Computed properties of Mo2Co3Ag (P-6m2)

This crystal was built from Mo2Ru3Ni (P-6m2; itself made from Ru by substitution) by replacing Ru by Co, then replacing Ni by Ag.

Method
Our DFT code relaxed the cell in r2SCAN, with our DFT code's soft PAW datasets, plane waves to 500 eV, Gaussian smearing of 0.1 eV. A copy was also relaxed with the hybrid HSE12 (our DFT code) and PBEsol (our DFT code).

Computing times, on virtual CPUs of a shared AMD EPYC server
Method | k-points | One run
r2SCAN (our DFT code) | 18×18×3 | 2.1 min on 1 CPU
PBEsol (our DFT code) | 18×18×3 | 79 s on 1 CPU
r2SCAN (our DFT code, second run) | 18×18×3 | 75 s on 1 CPU
r2SCAN-L (VASP) | 18×18×3 | not given
HSE12 (our DFT code) | 15×15×3 | 46 s on 16 CPUs
PBEsol+DMFT (w2dynamics) | 24×24×4 | not given
One run is the wall time to compute the 6-atom cell from scratch, at fixed geometry with those k-points, plus any analysis of its bands, orbitals and charges, which differs between methods. DMFT's k-points and times are for primitive cells, which can have fewer atoms, and one run covers its bands and all the iterations of its loop.

r2SCAN tends to overstate a metal's moments. HSE12 tends to make a metal's bands too wide and its moments too large, so a GGA is often nearer to measurement. HSE12 is a refit of the screened hybrid HSE06, with more exact exchange. Bulk Mo2Co3Ag was computed with parallel spins. At its relaxed geometry under PBEsol, one antiparallel start ends within 15 meV per magnetic atom, so the true order is left open. That test may not hold for r2SCAN, which finds much larger moments.

Properties
Method | Formation energy (eV/atom) | Spin moment per atom (μB) | Volume per atom (Å³) | Bulk modulus (GPa)
r2SCAN | 0.364 | 0.67 | 13.57 | n/a
HSE12 | n/a | 1.30 | n/a | n/a
PBEsol | 0.254 | 0.21 | 13.03 | 213

It has no band gap in r2SCAN. It has none in HSE12 either. The force field EAM disagrees on the bulk modulus, giving 126 GPa. PBEsol in the program GPAW has no result, as it didn't converge within the allowed steps. Dynamical mean-field theory (PBEsol+DMFT in w2dynamics; U = 7.3 eV and J = 0.88 eV on Co d; U = 3.2 eV and J = 0.53 eV on Mo d) describes the paramagnet at 600 K. Such results depend on U and J. The paramagnet is a Fermi liquid. It has a mass enhancement of 1.8 and no large unscreened d moment.

Stability
At 0 K, r2SCAN finds no imaginary vibration at the zone centre. In r2SCAN it is unstable against its elements.

Structure
The crystal is hexagonal (P-6m2). Its primitive cell in POSCAR format:
Mo2Co3Ag
1.0
1.3492 2.3369 0
1.3492 -2.3369 0
0 0 -12.9155
Ag Mo Co
1 2 3
Direct
0 0 0
0 0 0.6638
0 0 0.3362
0.3333 0.6667 0.8235
0.3333 0.6667 0.1765
0.3333 0.6667 0.5